Relaxed structures: Ti2PtSi2

Films of Ti2PtSi2 with (100) faces were cut to different thicknesses. Each has the bulk's composition, and bare surfaces. Indices refer to the conventional cell of the ordered crystal (P4/mbm). The in-plane lattice was held at the bulk's, and all atoms relaxed.

The (100) surface of Ti2PtSi2 (P4/mbm), 6.2 Å film, relaxed in r2SCAN:
10
Lattice="6.1959 0 0 0 3.8267 0 0 0 18.1577" pbc="T T F"
Si 2.244 1.913 6.518
Ti 4.22 0 6.655
Pt 0.022 1.913 7.659
Si 3.901 1.913 8.276
Ti 2.005 0 8.467
Ti 5.103 0 9.691
Si 0.803 1.913 9.882
Pt 3.12 1.913 10.499
Ti 1.122 0 11.503
Si 5.342 1.913 11.639

The (100) surface of Ti2PtSi2 (P4/mbm), 6.2 Å film, relaxed in PBEsol:
10
Lattice="6.1788 0 0 0 3.7938 0 0 0 18.1577" pbc="T T F"
Si 2.23 1.897 6.534
Ti 4.209 0 6.666
Pt 0.016 1.897 7.644
Si 3.883 1.897 8.288
Ti 2.019 0 8.495
Ti 5.109 0 9.662
Si 0.794 1.897 9.869
Pt 3.105 1.897 10.513
Ti 1.12 0 11.491
Si 5.319 1.897 11.624

The (100) surface of Ti2PtSi2 (P4/mbm), 9.3 Å film, relaxed in r2SCAN:
15
Lattice="6.1959 0 0 0 3.8267 0 0 0 21.2471" pbc="T T F"
Si 2.274 1.913 6.544
Ti 4.309 0 6.675
Pt 0.025 1.913 7.619
Si 3.899 1.913 8.32
Ti 2.083 0 8.496
Ti 5.145 0 9.596
Si 0.837 1.913 9.822
Pt 3.098 1.913 10.624
Si 5.359 1.913 11.425
Ti 1.051 0 11.651
Ti 4.113 0 12.751
Si 2.297 1.913 12.927
Pt 6.171 1.913 13.628
Ti 1.887 0 14.572
Si 3.922 1.913 14.703

The (100) surface of Ti2PtSi2 (P4/mbm), 9.3 Å film, relaxed in PBEsol:
15
Lattice="6.1788 0 0 0 3.7938 0 0 0 21.2471" pbc="T T F"
Si 2.262 1.897 6.556
Ti 4.286 0 6.689
Pt 0.025 1.897 7.616
Si 3.887 1.897 8.331
Ti 2.08 0 8.513
Ti 5.134 0 9.598
Si 0.835 1.897 9.822
Pt 3.089 1.897 10.624
Si 5.344 1.897 11.425
Ti 1.044 0 11.65
Ti 4.099 0 12.734
Si 2.292 1.897 12.916
Pt 6.154 1.897 13.631
Ti 1.893 0 14.558
Si 3.917 1.897 14.691

The (100) surface of Ti2PtSi2 (P4/mbm), 12.4 Å film, relaxed in r2SCAN:
20
Lattice="6.1959 0 0 0 3.8267 0 0 0 24.3365" pbc="T T F"
Si 2.255 1.913 6.539
Ti 4.267 0 6.663
Pt 0.018 1.913 7.621
Si 3.891 1.913 8.308
Ti 2.069 0 8.495
Ti 5.115 0 9.583
Si 0.814 1.913 9.831
Pt 3.087 1.913 10.597
Si 5.354 1.913 11.447
Ti 1.013 0 11.652
Ti 4.111 0 12.685
Si 2.256 1.913 12.889
Pt 6.185 1.913 13.74
Si 3.912 1.913 14.506
Ti 2.017 0 14.753
Ti 5.167 0 15.841
Si 0.793 1.913 16.029
Pt 3.116 1.913 16.715
Ti 1.169 0 17.674
Si 5.353 1.913 17.798

The (100) surface of Ti2PtSi2 (P4/mbm), 12.4 Å film, relaxed in PBEsol:
20
Lattice="6.1788 0 0 0 3.7938 0 0 0 24.3365" pbc="T T F"
Si 2.244 1.897 6.556
Ti 4.254 0 6.683
Pt 0.015 1.897 7.621
Si 3.876 1.897 8.325
Ti 2.069 0 8.518
Ti 5.106 0 9.588
Si 0.814 1.897 9.832
Pt 3.079 1.897 10.607
Si 5.338 1.897 11.449
Ti 1.01 0 11.65
Ti 4.099 0 12.686
Si 2.249 1.897 12.887
Pt 6.168 1.897 13.729
Si 3.903 1.897 14.505
Ti 2.017 0 14.749
Ti 5.158 0 15.819
Si 0.787 1.897 16.011
Pt 3.105 1.897 16.715
Ti 1.165 0 17.653
Si 5.334 1.897 17.78

The (100) surface of Ti2PtSi2 (P4/mbm), 15.4 Å film, relaxed in r2SCAN:
25
Lattice="6.1959 0 0 0 3.8267 0 0 0 27.4259" pbc="T T F"
Si 2.275 1.913 6.534
Ti 4.282 0 6.656
Pt 0.038 1.913 7.615
Si 3.912 1.913 8.305
Ti 2.087 0 8.488
Ti 5.134 0 9.581
Si 0.831 1.913 9.824
Pt 3.098 1.913 10.591
Si 5.369 1.913 11.439
Ti 1.029 0 11.65
Ti 4.14 0 12.672
Si 2.284 1.913 12.893
Pt 0 1.913 13.713
Si 3.912 1.913 14.533
Ti 2.056 0 14.754
Ti 5.167 0 15.776
Si 0.826 1.913 15.987
Pt 3.098 1.913 16.835
Si 5.365 1.913 17.602
Ti 1.062 0 17.845
Ti 4.109 0 18.938
Si 2.284 1.913 19.121
Pt 6.158 1.913 19.811
Ti 1.914 0 20.77
Si 3.92 1.913 20.891

The (100) surface of Ti2PtSi2 (P4/mbm), 15.4 Å film, relaxed in PBEsol:
25
Lattice="6.1788 0 0 0 3.7938 0 0 0 27.4259" pbc="T T F"
Si 2.264 1.897 6.556
Ti 4.27 0 6.681
Pt 0.035 1.897 7.619
Si 3.897 1.897 8.326
Ti 2.086 0 8.515
Ti 5.126 0 9.59
Si 0.831 1.897 9.83
Pt 3.091 1.897 10.606
Si 5.355 1.897 11.446
Ti 1.025 0 11.653
Ti 4.128 0 12.678
Si 2.274 1.897 12.893
Pt 0 1.897 13.713
Si 3.905 1.897 14.533
Ti 2.051 0 14.748
Ti 5.154 0 15.773
Si 0.824 1.897 15.98
Pt 3.088 1.897 16.82
Si 5.347 1.897 17.596
Ti 1.053 0 17.835
Ti 4.093 0 18.911
Si 2.282 1.897 19.1
Pt 6.144 1.897 19.807
Ti 1.908 0 20.745
Si 3.915 1.897 20.87
